Rb2VCrF8 (P2/c)

The starting structure is that of CsVF4 (P2/c), with the V on one of its sites replaced by Cr, and Cs replaced by Rb.

Method
VASP relaxed the atoms and the lattice in PBE+U, with PBE PAW potentials (F, V_pv, Cr_pv, Rb_sv), a 520 eV cutoff, Gaussian smearing of 0.05 eV, U = 3.25 eV on V d, U = 3.7 eV on Cr d and 4×4×3 k-points along the computed cell's own vectors. r2SCAN was run once at that geometry, with no U, from the same starting spins. Its potential for Cr has the 3p shell in the core. The spins are collinear and spin–orbit coupling is left out, so no moment has an orbital part. An atom's moment is the part within a sphere round it, so the atoms' moments needn't add up to the cell's. In a test, such moments on V to Ni lay typically 0.2 to 0.4 μB from measured ordered moments. In a test, a search of spin orders like the one below ended with antiparallel spins for three in four known antiferromagnets, and with parallel ones for seven in eight ferromagnets.

Computing times, on virtual CPUs of a shared server
Method | k-points | Work | Runs | Total CPU time
PBE+U (VASP) | 4×4×3 | 1 cell of 24 atoms, relaxed | 7 | 31 h
r2SCAN (VASP) | 4×4×3 | 1 cell of 24 atoms, fixed geometry | 1 | 5.8 h
A total includes any relaxation, mostly from another method's geometry, and further runs for band edges, spin states, other properties or references, whose cells and meshes can differ.

The PBE+U formation energy is against the pure elements, each relaxed by the same method but with no U on V or Cr. It includes the fitted corrections of Wang et al. (2021) that the Materials Project uses: −0.462 eV for each F, −1.700 eV for each V and −1.999 eV for each Cr. In a test on known compounds, such values lay typically 0.05 eV per atom from measured enthalpies, and over 0.18 in one case of ten. It doesn't show whether the crystal is stable against other compounds.

Structure
The crystal is monoclinic (P2/c). Its 24-atom cell in fractional coordinates:
a, b, c = 7.689, 6.528, 10.875 Å; α, β, γ = 90°, 134.99°, 90°
F 0.8052 0.9527 0.2523
F 0.1948 0.9527 0.2477
F 0.1948 0.0473 0.7477
F 0.8052 0.0473 0.7523
F 0.6963 0.9525 0.9432
F 0.3037 0.9525 0.5568
F 0.3037 0.0475 0.0568
F 0.6963 0.0475 0.4432
F 0.4442 0.7096 0.9775
F 0.9875 0.7107 0.5228
F 0.0125 0.7107 0.9772
F 0.5558 0.7096 0.5225
F 0.5558 0.2904 0.0225
F 0.0125 0.2893 0.4772
F 0.9875 0.2893 0.0228
F 0.4442 0.2904 0.4775
V 0.5 0 0
V 0.5 0 0.5
Cr 0 0 0.5
Cr 0 0 0
Rb 0 0.5341 0.25
Rb 0 0.4659 0.75
Rb 0.5 0.4842 0.25
Rb 0.5 0.5158 0.75

Spin moments in μB, in the same order of atoms:
PBE+U: 0.00 0.00 0.00 0.00 0.00 0.00 0.00 0.00 0.00 0.01 0.01 0.00 0.00 0.01 0.01 0.00 1.89 1.89 2.91 2.91 0.00 0.00 0.00 0.00
r2SCAN: 0.00 0.00 0.00 0.00 0.02 0.02 0.02 0.02 0.00 0.02 0.02 0.00 0.00 0.02 0.02 0.00 1.86 1.86 2.88 2.88 0.00 0.00 0.00 0.00

Results
Property | Method and value
Net spin moment of the 24-atom cell | PBE+U gives 10.00 μB, r2SCAN gives 10.00 μB
Formation energy | PBE+U gives −3.163 eV/atom
Volume | PBE+U gives 16.09 Å³ per atom

In PBE+U the state given has parallel spins, and a gap at the computed k-points. Its spins started with sizes of 3 μB on V and 4 μB on Cr. The crystal was first relaxed from a start with parallel spins, and two other patterns of signs were then tried at that geometry. The first state is the one given. The nearest other had antiparallel spins that don't cancel, with a net moment of 4.00 μB for this cell, and lay 2 meV per atom of Cr or V above it. So small a difference leaves the true order open. The relaxation kept the symmetry of the atoms and their starting spins. Any distortions of under 0.02 Å were then averaged out.